Relaxed structures: Sr2Pd2In3

In Sr2Pd2In3, one In atom in 12 (4-fold site) was replaced by Cd or Sn. All runs used one cell of 28 atoms, in which the atoms and the lattice relaxed.

Sr2Pd2In3 (C2/m), relaxed in PBEsol:
{"group": "C2/m", "cell": {"a": 11.017, "b": 4.459, "c": 7.791, "beta": 116.84}, "sites": [["In", "2a", 0, 0, 0], ["In", "4i", 0.1395, 0, 0.4435], ["Pd", "4i", 0.1283, 0.5, 0.2033], ["Sr", "4i", 0.142, 0.5, 0.7739]]}

Sr2Pd2In3 (C2/m), relaxed in HISS:
{"group": "C2/m", "cell": {"a": 11.143, "b": 4.506, "c": 7.977, "beta": 117.47}, "sites": [["In", "2a", 0, 0, 0], ["In", "4i", 0.1453, 0, 0.4407], ["Pd", "4i", 0.1276, 0.5, 0.2009], ["Sr", "4i", 0.1385, 0.5, 0.7713]]}

Sr2Pd2In3 (C2/m), relaxed in HSE06:
{"group": "C2/m", "cell": {"a": 11.165, "b": 4.513, "c": 7.971, "beta": 117.4}, "sites": [["In", "2a", 0, 0, 0], ["In", "4i", 0.1435, 0, 0.4419], ["Pd", "4i", 0.1276, 0.5, 0.2015], ["Sr", "4i", 0.1398, 0.5, 0.7721]]}

Cd substituting for In (4-fold site) in Sr2Pd2In3 (C2/m), 1 in 12, relaxed in r2SCAN:
{"group": "C2/m", "cell": {"a": 15.778, "b": 8.983, "c": 11.135, "beta": 116.74}, "sites": [["Cd", "2a", 0, 0, 0], ["In", "2b", 0, 0.5, 0], ["In", "4h", 0, 0.2502, 0.5], ["In", "4i", 0.2189, 0, 0.1423], ["In", "4i", 0.2228, 0.5, 0.1425], ["In", "8j", 0.2204, 0.2503, 0.6418], ["Pd", "4i", 0.1003, 0, 0.6305], ["Pd", "4i", 0.1019, 0.5, 0.6289], ["Pd", "8j", 0.1029, 0.2521, 0.1305], ["Sr", "4i", 0.1132, 0, 0.3598], ["Sr", "4i", 0.114, 0.5, 0.3596], ["Sr", "8j", 0.1125, 0.2525, 0.8603]]}

Cd substituting for In (4-fold site) in Sr2Pd2In3 (C2/m), 1 in 12, relaxed in PBEsol:
{"group": "C2/m", "cell": {"a": 15.517, "b": 8.931, "c": 10.948, "beta": 116.22}, "sites": [["Cd", "2a", 0, 0, 0], ["In", "2b", 0, 0.5, 0], ["In", "4h", 0, 0.2505, 0.5], ["In", "4i", 0.2192, 0, 0.1387], ["In", "4i", 0.2231, 0.5, 0.1394], ["In", "8j", 0.2211, 0.2502, 0.6389], ["Pd", "4i", 0.1008, 0, 0.6293], ["Pd", "4i", 0.1024, 0.5, 0.6288], ["Pd", "8j", 0.103, 0.2522, 0.13], ["Sr", "4i", 0.1125, 0, 0.3573], ["Sr", "4i", 0.1136, 0.5, 0.3579], ["Sr", "8j", 0.1121, 0.252, 0.8585]]}

Cd substituting for In (4-fold site) in Sr2Pd2In3 (C2/m), 1 in 12, relaxed in HSE06:
{"group": "C2/m", "cell": {"a": 15.84, "b": 9.055, "c": 11.108, "beta": 116.65}, "sites": [["Cd", "2a", 0, 0, 0], ["In", "2b", 0, 0.5, 0], ["In", "4h", 0, 0.2503, 0.5], ["In", "4i", 0.2188, 0, 0.1436], ["In", "4i", 0.2229, 0.5, 0.1441], ["In", "8j", 0.22, 0.2505, 0.6427], ["Pd", "4i", 0.0997, 0, 0.6292], ["Pd", "4i", 0.1014, 0.5, 0.6276], ["Pd", "8j", 0.1029, 0.2531, 0.13], ["Sr", "4i", 0.1134, 0, 0.3606], ["Sr", "4i", 0.1142, 0.5, 0.3602], ["Sr", "8j", 0.1128, 0.2525, 0.861]]}

Sn substituting for In (4-fold site) in Sr2Pd2In3 (C2/m), 1 in 12, relaxed in r2SCAN:
{"group": "C2/m", "cell": {"a": 15.811, "b": 8.992, "c": 11.165, "beta": 117.34}, "sites": [["In", "2b", 0, 0.5, 0], ["In", "4h", 0, 0.2494, 0.5], ["In", "4i", 0.22, 0.5, 0.1418], ["In", "4i", 0.2236, 0, 0.1405], ["In", "8j", 0.221, 0.2509, 0.6416], ["Pd", "4i", 0.1011, 0.5, 0.6281], ["Pd", "4i", 0.1021, 0, 0.6279], ["Pd", "8j", 0.1023, 0.25, 0.1285], ["Sn", "2a", 0, 0, 0], ["Sr", "4i", 0.1129, 0.5, 0.3586], ["Sr", "4i", 0.113, 0, 0.3575], ["Sr", "8j", 0.1128, 0.2455, 0.8594]]}

Sn substituting for In (4-fold site) in Sr2Pd2In3 (C2/m), 1 in 12, relaxed in PBEsol:
{"group": "C2/m", "cell": {"a": 15.545, "b": 8.931, "c": 11.015, "beta": 116.9}, "sites": [["In", "2b", 0, 0.5, 0], ["In", "4h", 0, 0.2496, 0.5], ["In", "4i", 0.2207, 0.5, 0.1391], ["In", "4i", 0.2239, 0, 0.1378], ["In", "8j", 0.2218, 0.2509, 0.639], ["Pd", "4i", 0.1015, 0.5, 0.6279], ["Pd", "4i", 0.1024, 0, 0.6273], ["Pd", "8j", 0.1021, 0.2497, 0.1279], ["Sn", "2a", 0, 0, 0], ["Sr", "4i", 0.1124, 0, 0.3563], ["Sr", "4i", 0.1124, 0.5, 0.3571], ["Sr", "8j", 0.1124, 0.2457, 0.8576]]}

Sn substituting for In (4-fold site) in Sr2Pd2In3 (C2/m), 1 in 12, relaxed in HISS:
{"group": "C2/m", "cell": {"a": 15.939, "b": 9.002, "c": 11.142, "beta": 117.54}, "sites": [["In", "2b", 0, 0.5, 0], ["In", "4h", 0, 0.2492, 0.5], ["In", "4i", 0.2185, 0.5, 0.1441], ["In", "4i", 0.2228, 0, 0.1432], ["In", "8j", 0.2202, 0.251, 0.6449], ["Pd", "4i", 0.1002, 0.5, 0.6271], ["Pd", "4i", 0.1018, 0, 0.6269], ["Pd", "8j", 0.1014, 0.2495, 0.1272], ["Sn", "2a", 0, 0, 0], ["Sr", "4i", 0.1133, 0.5, 0.3603], ["Sr", "4i", 0.1134, 0, 0.3583], ["Sr", "8j", 0.1132, 0.2444, 0.8611]]}

Sn substituting for In (4-fold site) in Sr2Pd2In3 (C2/m), 1 in 12, relaxed in HSE06:
{"group": "C2/m", "cell": {"a": 15.925, "b": 9.016, "c": 11.167, "beta": 117.43}, "sites": [["In", "2b", 0, 0.5, 0], ["In", "4h", 0, 0.2494, 0.5], ["In", "4i", 0.2193, 0.5, 0.1427], ["In", "4i", 0.2233, 0, 0.1415], ["In", "8j", 0.2208, 0.251, 0.6432], ["Pd", "4i", 0.1006, 0.5, 0.6273], ["Pd", "4i", 0.1018, 0, 0.6269], ["Pd", "8j", 0.1015, 0.2496, 0.1273], ["Sn", "2a", 0, 0, 0], ["Sr", "4i", 0.113, 0.5, 0.3591], ["Sr", "4i", 0.1131, 0, 0.3576], ["Sr", "8j", 0.113, 0.2447, 0.8601]]}
